Relaxed structures: Ni5Ga4Al

Films of Ni5Ga4Al were cut with (110) or (101) faces. Each has the bulk's composition, and bare surfaces. Indices refer to the conventional cell of the ordered crystal (P4/mmm). On the cubic axes of the simpler crystal in which Al and Ga aren't told apart, (110) is of the type {110} and (101) is of the type {510}. The in-plane lattice was held at the bulk's, and all atoms relaxed.

Ni5Ga4Al (P4/mmm), relaxed in PBEsol:
{"group": "P4/mmm", "cell": {"a": 2.889, "c": 14.171}, "sites": [["Al", "1d", 0.5, 0.5, 0.5], ["Ga", "2h", 0.5, 0.5, 0.1003], ["Ga", "2h", 0.5, 0.5, 0.3011], ["Ni", "1a", 0, 0, 0], ["Ni", "2g", 0, 0, 0.2003], ["Ni", "2g", 0, 0, 0.4004]]}

Ni5Ga4Al (P4/mmm), relaxed in r2SCAN+rVV10:
{"group": "P4/mmm", "cell": {"a": 2.883, "c": 14.16}, "sites": [["Al", "1d", 0.5, 0.5, 0.5], ["Ga", "2h", 0.5, 0.5, 0.1003], ["Ga", "2h", 0.5, 0.5, 0.3011], ["Ni", "1a", 0, 0, 0], ["Ni", "2g", 0, 0, 0.2004], ["Ni", "2g", 0, 0, 0.4004]]}

The (110) surface of Ni5Ga4Al (P4/mmm), 8.2 Å film, relaxed in r2SCAN:
40
Lattice="14.1946 0 0 0 4.0912 0 0 0 19.1173" pbc="T T F"
Ga 1.425 0 6.336
Ga 4.263 0 6.334
Ga 9.932 0 6.334
Ga 12.77 0 6.336
Al 7.097 0 6.494
Ni 0 2.046 6.58
Ni 2.822 2.046 6.583
Ni 5.655 2.046 6.605
Ni 8.54 2.046 6.605
Ni 11.372 2.046 6.583
Ga 1.419 2.046 8.516
Ga 4.25 2.046 8.516
Al 7.097 2.046 8.522
Ga 9.945 2.046 8.516
Ga 12.776 2.046 8.516
Ni 0 0 8.582
Ni 2.835 0 8.58
Ni 5.67 0 8.589
Ni 8.524 0 8.589
Ni 11.359 0 8.58
Ni 0 2.046 10.535
Ni 2.835 2.046 10.537
Ni 5.67 2.046 10.528
Ni 8.524 2.046 10.528
Ni 11.359 2.046 10.537
Ga 1.419 0 10.601
Ga 4.25 0 10.601
Al 7.097 0 10.595
Ga 9.945 0 10.601
Ga 12.776 0 10.601
Ni 0 0 12.538
Ni 2.822 0 12.534
Ni 5.655 0 12.512
Ni 8.54 0 12.512
Ni 11.372 0 12.534
Al 7.097 2.046 12.623
Ga 1.425 2.046 12.781
Ga 4.263 2.046 12.784
Ga 9.932 2.046 12.784
Ga 12.77 2.046 12.781

The (110) surface of Ni5Ga4Al (P4/mmm), 8.2 Å film, relaxed in PBEsol:
40
Lattice="14.1709 0 0 0 4.0857 0 0 0 19.1173" pbc="T T F"
Ga 1.42 0 6.339
Ga 4.251 0 6.338
Ga 9.92 0 6.338
Ga 12.751 0 6.339
Al 7.085 0 6.487
Ni 0 2.043 6.583
Ni 2.817 2.043 6.587
Ni 5.644 2.043 6.607
Ni 8.527 2.043 6.607
Ni 11.354 2.043 6.587
Ga 1.415 2.043 8.519
Ga 4.241 2.043 8.52
Al 7.085 2.043 8.526
Ga 9.929 2.043 8.52
Ga 12.756 2.043 8.519
Ni 0 0 8.582
Ni 2.828 0 8.581
Ni 5.658 0 8.587
Ni 8.513 0 8.587
Ni 11.343 0 8.581
Ni 0 2.043 10.535
Ni 2.828 2.043 10.537
Ni 5.658 2.043 10.531
Ni 8.513 2.043 10.531
Ni 11.343 2.043 10.537
Ga 1.415 0 10.598
Ga 4.241 0 10.597
Al 7.085 0 10.592
Ga 9.929 0 10.597
Ga 12.756 0 10.598
Ni 0 0 12.534
Ni 2.817 0 12.53
Ni 5.644 0 12.51
Ni 8.527 0 12.51
Ni 11.354 0 12.53
Al 7.085 2.043 12.631
Ga 1.42 2.043 12.779
Ga 4.251 2.043 12.78
Ga 9.92 2.043 12.78
Ga 12.751 2.043 12.779

The (110) surface of Ni5Ga4Al (P4/mmm), 8.2 Å film, relaxed in r2SCAN+rVV10:
40
Lattice="14.1608 0 0 0 4.0768 0 0 0 19.1173" pbc="T T F"
Ga 1.42 0 6.342
Ga 4.251 0 6.34
Ga 9.91 0 6.34
Ga 12.741 0 6.342
Al 7.08 0 6.489
Ni 0 2.038 6.589
Ni 2.815 2.038 6.593
Ni 5.639 2.038 6.613
Ni 8.522 2.038 6.613
Ni 11.345 2.038 6.593
Ga 1.414 2.038 8.522
Ga 4.239 2.038 8.523
Al 7.08 2.038 8.526
Ga 9.922 2.038 8.523
Ga 12.747 2.038 8.522
Ni 0 0 8.581
Ni 2.826 0 8.579
Ni 5.656 0 8.587
Ni 8.505 0 8.587
Ni 11.334 0 8.579
Ni 0 2.038 10.537
Ni 2.826 2.038 10.538
Ni 5.656 2.038 10.53
Ni 8.505 2.038 10.53
Ni 11.334 2.038 10.538
Ga 1.414 0 10.595
Ga 4.239 0 10.594
Al 7.08 0 10.591
Ga 9.922 0 10.594
Ga 12.747 0 10.595
Ni 0 0 12.528
Ni 2.815 0 12.524
Ni 5.639 0 12.504
Ni 8.522 0 12.504
Ni 11.345 0 12.524
Al 7.08 2.038 12.628
Ga 1.42 2.038 12.775
Ga 4.251 2.038 12.777
Ga 9.91 2.038 12.777
Ga 12.741 2.038 12.775

The (101) surface of Ni5Ga4Al (P4/mmm), 8.5 Å film, relaxed in r2SCAN:
30
Lattice="14.4864 0 0 0 2.8929 0 0 0 20.9157" pbc="T T F"
Ni 8.252 0 6.609
Ga 1.25 1.446 6.581
Ga 3.758 1.446 7.085
Ni 11.121 0 7.165
Al 6.549 1.446 7.484
Ni 14.138 0 7.688
Ga 9.44 1.446 8.035
Ni 2.249 0 8.514
Ga 12.364 1.446 8.576
Ni 4.94 0 8.728
Ni 7.666 0 9.23
Ga 0.55 1.446 9.455
Ni 10.596 0 9.746
Ga 3.372 1.446 10.086
Ni 13.343 0 10.458
Al 6.1 1.446 10.458
Ga 8.827 1.446 10.83
Ni 1.604 0 11.169
Ga 11.65 1.446 11.461
Ni 4.534 0 11.686
Ni 7.26 0 12.187
Ga 14.323 1.446 12.339
Ni 9.951 0 12.401
Ga 2.76 1.446 12.881
Ni 12.548 0 13.228
Al 5.651 1.446 13.432
Ni 1.079 0 13.75
Ga 8.441 1.446 13.831
Ni 3.948 0 14.307
Ga 10.95 1.446 14.334

The (101) surface of Ni5Ga4Al (P4/mmm), 8.5 Å film, relaxed in PBEsol:
30
Lattice="14.4624 0 0 0 2.889 0 0 0 20.9157" pbc="T T F"
Ni 8.272 0 6.631
Ga 1.241 1.445 6.577
Ga 3.759 1.445 7.077
Ni 11.088 0 7.172
Al 6.547 1.445 7.472
Ni 14.1 0 7.679
Ga 9.43 1.445 8.074
Ni 2.246 0 8.508
Ga 12.338 1.445 8.578
Ni 4.936 0 8.729
Ni 7.651 0 9.236
Ga 0.541 1.445 9.438
Ni 10.595 0 9.77
Ga 3.366 1.445 10.078
Ni 13.321 0 10.458
Al 6.09 1.445 10.458
Ga 8.813 1.445 10.838
Ni 1.585 0 11.146
Ga 11.639 1.445 11.478
Ni 4.528 0 11.68
Ni 7.244 0 12.187
Ga 14.304 1.445 12.337
Ni 9.934 0 12.408
Ga 2.749 1.445 12.841
Ni 12.542 0 13.237
Al 5.633 1.445 13.443
Ni 1.092 0 13.744
Ga 8.421 1.445 13.838
Ni 3.908 0 14.285
Ga 10.939 1.445 14.339

The (101) surface of Ni5Ga4Al (P4/mmm), 8.5 Å film, relaxed in r2SCAN+rVV10:
30
Lattice="14.4513 0 0 0 2.8827 0 0 0 20.9157" pbc="T T F"
Ni 8.258 0 6.623
Ga 1.24 1.441 6.584
Ga 3.755 1.441 7.085
Ni 11.097 0 7.171
Al 6.542 1.441 7.482
Ni 14.088 0 7.681
Ga 9.427 1.441 8.063
Ni 2.241 0 8.504
Ga 12.328 1.441 8.591
Ni 4.931 0 8.731
Ni 7.654 0 9.235
Ga 0.543 1.441 9.443
Ni 10.577 0 9.766
Ga 3.362 1.441 10.076
Ni 13.311 0 10.458
Al 6.085 1.441 10.458
Ga 8.808 1.441 10.84
Ni 1.594 0 11.15
Ga 11.628 1.441 11.473
Ni 4.517 0 11.68
Ni 7.239 0 12.184
Ga 14.294 1.441 12.324
Ni 9.93 0 12.412
Ga 2.743 1.441 12.853
Ni 12.534 0 13.234
Al 5.629 1.441 13.434
Ni 1.074 0 13.745
Ga 8.415 1.441 13.831
Ni 3.912 0 14.292
Ga 10.93 1.441 14.332
